Relaxed structures: CaLa2Cu2O6

Films of CaLa2Cu2O6 with (101) faces were cut to different thicknesses. Each has the bulk's composition, and bare surfaces. The in-plane lattice was held at the bulk's, and all atoms relaxed.

CaLa2Cu2O6 (I4/mmm), relaxed in r2SCAN:
{"group": "I4/mmm", "cell": {"a": 3.806, "c": 19.361}, "sites": [["Ca", "2a", 0, 0, 0], ["Cu", "4e", 0, 0, 0.42], ["La", "4e", 0, 0, 0.1748], ["O", "4e", 0, 0, 0.2951], ["O", "8g", 0, 0.5, 0.0817]]}

CaLa2Cu2O6 (I4/mmm), relaxed in r2SCAN+D3(BJ):
{"group": "I4/mmm", "cell": {"a": 3.793, "c": 19.263}, "sites": [["Ca", "2a", 0, 0, 0], ["Cu", "4e", 0, 0, 0.4206], ["La", "4e", 0, 0, 0.1747], ["O", "4e", 0, 0, 0.2954], ["O", "8g", 0, 0.5, 0.0815]]}

The (101) surface of CaLa2Cu2O6 (I4/mmm), 3.7 Å film, relaxed in r2SCAN:
11
Lattice="3.8062 0 0 -1.9031 9.8664 0 0 0 16.1195" pbc="T T F"
O 0 0.555 6.085
Cu 1.903 0.551 6.126
O 1.903 3.878 7.018
La 0 2.719 7.565
O 1.903 0.853 8.012
O 0 7.531 8.108
Ca 1.903 9.125 8.06
La 1.903 5.665 8.555
O 0 4.506 9.101
Cu 0 7.834 9.994
O 1.903 7.829 10.035

The (101) surface of CaLa2Cu2O6 (I4/mmm), 3.7 Å film, relaxed in PBEsol:
11
Lattice="3.7872 0 0 -1.8936 9.7718 0 0 0 16.1195" pbc="T T F"
O 0 0.545 6.079
Cu 1.894 0.55 6.138
O 1.894 3.852 7.029
La 0 2.696 7.559
O 1.894 0.858 8.019
O 0 7.445 8.101
Ca 1.894 9.038 8.06
La 1.894 5.608 8.56
O 0 4.452 9.09
Cu 0 7.754 9.981
O 1.894 7.759 10.04

The (101) surface of CaLa2Cu2O6 (I4/mmm), 3.7 Å film, relaxed in r2SCAN+D3(BJ):
11
Lattice="3.7927 0 0 -1.8964 9.8163 0 0 0 16.1195" pbc="T T F"
O 0 0.533 6.069
Cu 1.896 0.528 6.113
O 1.896 3.878 7.009
La 0 2.707 7.545
O 1.896 0.851 7.998
O 0 7.49 8.121
Ca 1.896 9.079 8.06
La 1.896 5.634 8.574
O 0 4.464 9.111
Cu 0 7.813 10.007
O 1.896 7.809 10.051

The (101) surface of CaLa2Cu2O6 (I4/mmm), 7.4 Å film, relaxed in r2SCAN:
22
Lattice="3.8062 0 0 -1.9031 9.8664 0 0 0 19.8351" pbc="T T F"
O 0 1.14 6.493
Cu 1.903 1.443 6.459
O 1.903 3.412 7.357
O 0 7.362 7.565
La 1.903 5.677 7.689
Ca 1.903 9.139 7.933
O 1.903 0.612 8.437
La 0 2.529 8.598
O 0 4.894 9.108
Cu 0 7.295 9.536
O 1.903 7.252 9.575
Cu 1.903 0.348 10.299
O 0 0.391 10.26
O 1.903 2.749 10.727
La 1.903 5.114 11.237
O 0 7.031 11.399
Ca 1.903 8.37 11.902
La 0 1.966 12.146
O 1.903 0.281 12.27
O 0 4.231 12.478
O 1.903 6.503 13.342
Cu 0 6.2 13.376

The (101) surface of CaLa2Cu2O6 (I4/mmm), 7.4 Å film, relaxed in PBEsol:
22
Lattice="3.7872 0 0 -1.8936 9.7718 0 0 0 19.8351" pbc="T T F"
O 0 1.145 6.496
Cu 1.894 1.524 6.47
O 1.894 3.376 7.36
O 0 7.28 7.555
La 1.894 5.633 7.709
Ca 1.894 9.064 7.933
O 1.894 0.618 8.449
La 0 2.493 8.619
O 0 4.834 9.105
Cu 0 7.233 9.527
O 1.894 7.177 9.58
Cu 1.894 0.336 10.308
O 0 0.393 10.255
O 1.894 2.736 10.73
La 1.894 5.077 11.216
O 0 6.952 11.386
Ca 1.894 8.278 11.902
La 0 1.937 12.127
O 1.894 0.289 12.28
O 0 4.193 12.475
O 1.894 6.425 13.339
Cu 0 6.046 13.365

The (101) surface of CaLa2Cu2O6 (I4/mmm), 7.4 Å film, relaxed in r2SCAN+D3(BJ):
22
Lattice="3.7927 0 0 -1.8964 9.8163 0 0 0 19.8351" pbc="T T F"
O 0 1.131 6.487
Cu 1.896 1.451 6.456
O 1.896 3.392 7.353
O 0 7.329 7.556
La 1.896 5.651 7.682
Ca 1.896 9.09 7.925
O 1.896 0.608 8.443
La 0 2.508 8.612
O 0 4.869 9.113
Cu 0 7.269 9.532
O 1.896 7.219 9.57
Cu 1.896 0.336 10.303
O 0 0.386 10.265
O 1.896 2.735 10.722
La 1.896 5.096 11.223
O 0 6.996 11.392
Ca 1.896 8.331 11.91
La 0 1.954 12.154
O 1.896 0.275 12.279
O 0 4.212 12.483
O 1.896 6.474 13.349
Cu 0 6.153 13.379

The (101) surface of CaLa2Cu2O6 (I4/mmm), 11.1 Å film, relaxed in r2SCAN:
33
Lattice="3.8062 0 0 -1.9031 9.8664 0 0 0 23.5508" pbc="T T F"
Cu 1.903 1.244 6.447
O 0 1.042 6.459
O 1.903 3.439 7.448
O 0 7.32 7.589
La 1.903 5.648 7.707
Ca 1.903 9.086 7.912
O 1.903 0.606 8.334
La 0 2.505 8.606
O 0 4.862 9.219
Cu 0 7.216 9.56
O 1.903 7.205 9.596
Cu 1.903 0.309 10.19
O 0 0.384 10.181
O 1.903 2.703 10.815
La 1.903 5.02 11.241
O 0 6.888 11.445
Ca 1.903 8.384 11.775
O 1.903 0.014 12.106
La 0 1.882 12.31
O 0 4.199 12.736
O 1.903 6.518 13.37
Cu 0 6.593 13.361
Cu 0 9.553 13.991
O 1.903 9.564 13.955
O 1.903 2.04 14.332
La 1.903 4.397 14.945
O 0 6.296 15.216
Ca 1.903 7.682 15.638
La 0 1.254 15.844
O 0 9.449 15.962
O 0 3.463 16.103
Cu 0 5.658 17.104
O 1.903 5.86 17.092

The (101) surface of CaLa2Cu2O6 (I4/mmm), 11.1 Å film, relaxed in PBEsol:
33
Lattice="3.7872 0 0 -1.8936 9.7718 0 0 0 23.5508" pbc="T T F"
O 0 1.121 6.504
Cu 1.894 1.437 6.502
O 1.894 3.384 7.454
O 0 7.233 7.573
La 1.894 5.604 7.736
Ca 1.894 9.033 7.904
O 1.894 0.603 8.358
La 0 2.475 8.674
O 0 4.811 9.225
O 1.894 7.137 9.599
Cu 0 7.163 9.551
Cu 1.894 0.285 10.205
O 0 0.386 10.198
O 1.894 2.684 10.818
La 1.894 4.985 11.24
O 0 6.811 11.436
Ca 1.894 8.304 11.775
O 1.894 0.025 12.115
La 0 1.851 12.31
O 0 4.152 12.733
Cu 0 6.551 13.345
O 1.894 6.45 13.353
Cu 0 9.445 14
O 1.894 9.47 13.952
O 1.894 2.024 14.326
La 1.894 4.361 14.877
O 0 6.233 15.193
Ca 1.894 7.574 15.647
La 0 1.232 15.815
O 0 9.375 15.978
O 0 3.452 16.097
Cu 0 5.399 17.048
O 1.894 5.715 17.046

The (101) surface of CaLa2Cu2O6 (I4/mmm), 11.1 Å film, relaxed in r2SCAN+D3(BJ):
33
Lattice="3.7927 0 0 -1.8964 9.8163 0 0 0 23.5508" pbc="T T F"
O 0 1.052 6.466
Cu 1.896 1.277 6.463
O 1.896 3.419 7.451
O 0 7.289 7.583
La 1.896 5.625 7.706
Ca 1.896 9.044 7.908
O 1.896 0.605 8.343
La 0 2.491 8.636
O 0 4.843 9.232
Cu 0 7.194 9.56
O 1.896 7.176 9.597
Cu 1.896 0.295 10.195
O 0 0.377 10.189
O 1.896 2.689 10.806
La 1.896 5.002 11.234
O 0 6.856 11.444
Ca 1.896 8.342 11.775
O 1.896 0.011 12.107
La 0 1.865 12.317
O 0 4.178 12.745
O 1.896 6.49 13.362
Cu 0 6.572 13.356
Cu 0 9.489 13.991
O 1.896 9.507 13.954
O 1.896 2.024 14.319
La 1.896 4.376 14.915
O 0 6.262 15.208
Ca 1.896 7.64 15.642
La 0 1.242 15.845
O 0 9.394 15.968
O 0 3.448 16.099
Cu 0 5.59 17.087
O 1.896 5.815 17.085
